Relaxed structures: Fe5Co3B8

One point defect at a time was put into Fe5Co3B8: B vacancy (site 6 of 8); Fe vacancy (site 3 of 5); Co vacancy (site 2 of 3). The perfect cell has 32 atoms. Its lattice was held, and the atoms relaxed.

Fe5Co3B8 (Pm), spin-polarized, relaxed in r2SCAN:
{"group": "Pm", "cell": {"a": 6.652, "b": 2.949, "c": 6.723, "beta": 107.57}, "sites": [["B", "1a", 0.0367, 0, 0.0729], ["B", "1a", 0.4223, 0, 0.9509], ["B", "1a", 0.541, 0, 0.5818], ["B", "1a", 0.933, 0, 0.4653], ["B", "1b", 0.0871, 0.5, 0.5493], ["B", "1b", 0.4495, 0.5, 0.4258], ["B", "1b", 0.5809, 0.5, 0.0367], ["B", "1b", 0.9509, 0.5, 0.9162], ["Co", "1a", 0.1012, 0, 0.7828], ["Co", "1a", 0.2229, 0, 0.3942], ["Co", "1a", 0.7201, 0, 0.8996], ["Fe", "1a", 0.5942, 0, 0.2808], ["Fe", "1b", 0.2801, 0.5, 0.0999], ["Fe", "1b", 0.401, 0.5, 0.7223], ["Fe", "1b", 0.7784, 0.5, 0.5954], ["Fe", "1b", 0.9007, 0.5, 0.2261]]}

A neutral B vacancy (site 6 of 8) in Fe5Co3B8 (Pm), 32-atom cell, spin-polarized, relaxed in r2SCAN:
31
Lattice="0 -5.8986 0 6.6515 0 -0.0454 -1.9856 2.9493 6.4228" pbc="T T T"
B 3.783 -4.424 0.21
B 3.82 -1.475 0.182
B 0.1 -2.925 0.442
B 0.1 -0.025 0.442
Fe 1.652 -4.424 0.632
Fe 1.637 -1.475 0.617
Fe 5.561 -4.424 1.42
Fe 5.563 -1.475 1.376
Fe 3.441 -2.947 1.765
Fe 3.441 -0.002 1.765
Co 0.701 -2.955 2.529
Co 0.701 0.006 2.529
B 2.146 -4.424 2.704
B 2.154 -1.475 2.7
B 5.293 -2.948 2.957
B 5.293 -0.001 2.957
B -0.514 -1.475 3.522
B -0.539 1.475 3.587
B 2.434 -2.947 3.713
B 2.434 -0.002 3.713
Fe 3.983 -1.475 3.8
Fe 3.968 1.475 3.784
Fe 1.234 -1.475 4.601
Fe 1.243 1.475 4.622
Co -0.878 -2.926 5.019
Co -0.878 -0.023 5.019
Co 2.976 -2.919 5.784
B 4.518 -1.475 5.833
Co 2.976 -0.031 5.784
B 0.894 -2.95 6.088
B 0.894 0.001 6.088

A neutral B vacancy (site 6 of 8) in Fe5Co3B8 (Pm), 32-atom cell, spin-polarized, relaxed in PBEsol:
31
Lattice="0 -5.9762 0 6.5141 0 0.0365 -1.8665 2.9881 6.2698" pbc="T T T"
B 3.708 -4.482 0.265
B 3.74 -1.494 0.256
B 0.123 -2.971 0.451
B 0.123 -0.017 0.451
Fe 1.617 -4.482 0.626
Fe 1.595 -1.494 0.628
Fe 5.489 -1.494 1.406
Fe 5.456 -4.482 1.456
Fe 3.39 -2.988 1.765
Fe 3.39 0 1.765
Co 0.709 -2.991 2.5
Co 0.709 0.003 2.5
B 2.146 -4.482 2.666
B 2.154 -1.494 2.67
B 5.181 -2.987 2.927
B 5.181 -0.001 2.927
B -0.476 -1.494 3.443
B -0.5 1.494 3.485
B 2.438 -2.985 3.665
B 2.438 -0.003 3.665
Fe 3.95 -1.494 3.771
Fe 3.927 1.494 3.764
Fe 1.26 -1.494 4.548
Fe 1.271 1.494 4.56
Co -0.808 -2.985 4.892
Co -0.808 -0.003 4.892
Co 3.019 -2.981 5.698
Co 3.019 -0.008 5.698
B 4.502 -1.494 5.781
B 0.959 -2.992 5.995
B 0.959 0.004 5.995

A neutral Fe vacancy (site 3 of 5) in Fe5Co3B8 (Pm), 32-atom cell, spin-polarized, relaxed in r2SCAN:
31
Lattice="0 -5.8986 0 6.6515 0 -0.0454 -1.9856 2.9493 6.4228" pbc="T T T"
B 3.78 -4.438 0.268
B 3.78 -1.461 0.268
B 0.108 -2.949 0.473
B 0.106 0 0.477
Fe 1.677 -4.42 0.617
Fe 1.677 -1.478 0.617
Fe 5.55 -4.428 1.408
Fe 5.55 -1.471 1.408
Fe 3.446 -2.949 1.776
Co 0.701 -2.949 2.543
Co 0.726 0 2.515
B 2.18 -4.429 2.666
B 2.18 -1.469 2.666
B 5.235 -2.949 2.941
B 5.292 0 2.943
B -0.533 -1.475 3.513
B -0.533 1.475 3.513
B 2.465 0 3.618
B 2.452 -2.949 3.693
Fe 3.956 -1.42 3.79
Fe 3.956 1.42 3.79
Fe 1.24 -1.474 4.618
Fe 1.24 1.474 4.618
Co -0.891 -2.949 5.013
Co -0.881 0 5.009
Co 2.963 -2.949 5.784
B 4.509 -1.469 5.841
Co 2.967 0 5.771
B 4.509 1.469 5.841
B 0.897 0 6.106
B 0.922 -2.949 6.177

A neutral Fe vacancy (site 3 of 5) in Fe5Co3B8 (Pm), 32-atom cell, spin-polarized, relaxed in PBEsol:
31
Lattice="0 -5.9762 0 6.5141 0 0.0365 -1.8665 2.9881 6.2698" pbc="T T T"
B 3.69 -4.496 0.328
B 3.69 -1.481 0.328
B 0.131 -2.988 0.479
B 0.113 0 0.474
Fe 1.632 -4.541 0.634
Fe 1.632 -1.435 0.634
Fe 5.449 -4.499 1.447
Fe 5.449 -1.477 1.447
Fe 3.372 -2.988 1.768
Co 0.722 -2.988 2.49
Co 0.739 0 2.513
B 2.189 -4.493 2.63
B 2.189 -1.484 2.63
B 5.134 -2.988 2.91
B 5.2 0 2.921
B -0.487 -1.502 3.429
B -0.487 1.502 3.429
B 2.473 -2.988 3.643
B 2.461 0 3.595
Fe 3.927 -1.413 3.749
Fe 3.927 1.413 3.749
Fe 1.276 -1.5 4.553
Fe 1.276 1.5 4.553
Co -0.823 -2.988 4.87
Co -0.789 0 4.899
Co 2.986 -2.988 5.694
Co 3.006 0 5.7
B 4.491 -1.495 5.787
B 4.491 1.495 5.787
B 0.969 -2.988 6.029
B 0.956 0 6.034

A neutral Co vacancy (site 2 of 3) in Fe5Co3B8 (Pm), 32-atom cell, spin-polarized, relaxed in r2SCAN:
31
Lattice="0 -5.8986 0 6.6515 0 -0.0454 -1.9856 2.9493 6.4228" pbc="T T T"
B 3.798 -4.417 0.223
B 3.798 -1.481 0.223
B 0.11 0 0.427
B 0.121 -2.949 0.487
Fe 1.666 -4.429 0.624
Fe 1.666 -1.47 0.624
Fe 5.553 -4.474 1.436
Fe 5.553 -1.425 1.436
Fe 3.369 -2.949 1.777
Fe 3.405 0 1.815
Co 0.689 -2.949 2.521
B 2.098 -4.458 2.705
B 2.098 -1.44 2.705
B 5.278 -2.949 2.922
B 5.329 0 2.936
B -0.5 -1.476 3.516
B -0.5 1.476 3.516
B 2.427 -2.949 3.704
B 2.386 0 3.668
Fe 3.985 -1.494 3.797
Fe 3.985 1.494 3.797
Fe 1.246 -1.469 4.612
Fe 1.246 1.469 4.612
Co -0.856 -2.949 5.008
Co -0.864 0 4.955
Co 3.016 0 5.746
Co 2.991 -2.949 5.769
B 4.518 -1.47 5.864
B 4.518 1.47 5.864
B 0.907 -2.949 6.119
B 0.928 0 6.08

A neutral Co vacancy (site 2 of 3) in Fe5Co3B8 (Pm), 32-atom cell, spin-polarized, relaxed in PBEsol:
31
Lattice="0 -5.9762 0 6.5141 0 0.0365 -1.8665 2.9881 6.2698" pbc="T T T"
B 3.702 -4.485 0.289
B 3.702 -1.491 0.289
B 0.131 0 0.445
B 0.135 -2.988 0.498
Fe 1.607 -4.502 0.63
Fe 1.607 -1.474 0.63
Fe 5.468 -4.554 1.475
Fe 5.468 -1.422 1.475
Fe 3.372 -2.988 1.767
Fe 3.348 0 1.809
Co 0.705 -2.988 2.514
B 2.113 -4.503 2.657
B 2.113 -1.473 2.657
B 5.183 -2.988 2.89
B 5.215 0 2.92
B -0.456 -1.484 3.425
B -0.456 1.484 3.425
B 2.423 0 3.629
B 2.426 -2.988 3.658
Fe 3.951 -1.515 3.765
Fe 3.951 1.515 3.765
Fe 1.268 -1.437 4.539
Fe 1.268 1.437 4.539
Co -0.786 -2.988 4.863
Co -0.793 0 4.852
Co 3.009 -2.988 5.661
Co 3.044 0 5.691
B 4.501 -1.491 5.802
B 4.501 1.491 5.802
B 0.967 -2.988 6.025
B 0.971 0 6.01
